GaScCl6 (R3)

GaScCl6 was derived from YScCl6 (R3; itself made from YI3 by substitution) by replacing Y by Ga.

GPAW relaxed the cell in PBE+D3(BJ), with GPAW's PBE PAW data sets, plane waves to 550 eV, Gaussian smearing of 0.02 eV, D3(BJ) dispersion. That geometry also served for G0W0@PBE (VASP). A copy was also relaxed with the machine-learned potential PET-OMat-S+D3(BJ).

Computing times, on virtual CPUs of a shared server
Method | k-points | One run
PBE+D3(BJ) (GPAW) | 4×4×4 | 3.3 min on 2 CPUs
HSE06 (VASP) | 3×3×3 | not given
G0W0@PBE (VASP) | 2×2×2 | not given
PET-OMat-S+D3(BJ) | n/a | under 1 s on 1 CPU
One run is the wall time to compute the 8-atom cell from scratch, at fixed geometry with those k-points, plus any analysis of its bands, orbitals and charges, which differs between methods.

The G0W0@PBE gap is rough, as its k-mesh is coarse.

data_GaScCl6
_symmetry_space_group_name_H-M 'R3'
_symmetry_Int_Tables_number 146
_cell_length_a 6.203
_cell_length_b 6.203
_cell_length_c 17.596
_cell_angle_alpha 90
_cell_angle_beta 90
_cell_angle_gamma 120
loop_
_atom_site_label
_atom_site_fract_x
_atom_site_fract_y
_atom_site_fract_z
Cl1 0.3222 0.0167 0.0876
Cl2 0.3205 0.3069 0.2457
Sc1 0 0 0.8338
Ga1 0 0 0.1665

Sc has 6 Cl at 2.49 Å; Ga has 6 Cl at 2.39 Å.

Property | Method and value
Band gap (eV) | PBE+D3(BJ) gives 3.24, G0W0@PBE gives 5.81
Formation energy (eV/atom) | PBE+D3(BJ) gives −1.740, PET-OMat-S+D3(BJ) gives −1.881
Volume per atom (Å³) | PBE+D3(BJ) gives 24.43, PET-OMat-S+D3(BJ) gives 24.55
Bulk modulus (GPa) | PET-OMat-S+D3(BJ) gives 17
Harmonic-mean electron mass (m_e) | PBE+D3(BJ) gives 1.651

In PBE+D3(BJ) the gap is indirect; the valence edge is mainly Cl p; the conduction edge is mainly Sc d and Ga s.

At 0 K, PET-OMat-S+D3(BJ) finds no imaginary vibration in a supercell of 64 atoms.